Relaxed structures: Sc4MgZnS8

In Sc4MgZnS8, every Sc atom was replaced by Al or Ti. Each began in the structure of Sc4MgZnS8, and the atoms and the lattice relaxed within its symmetry.

Ti4MgZnS8 (F-43m), held on the lattice of Sc4MgZnS8, spin-polarized, relaxed in PBEsol (VASP):
{"group": "F-43m", "cell": {"a": 10.492}, "sites": [["Mg", "4d", 0.25, 0.25, 0.75], ["S", "16e", 0.1126, 0.1126, 0.6126], ["S", "16e", 0.1321, 0.1321, 0.1321], ["Ti", "16e", 0.1301, 0.1301, 0.3699], ["Zn", "4a", 0, 0, 0]]}
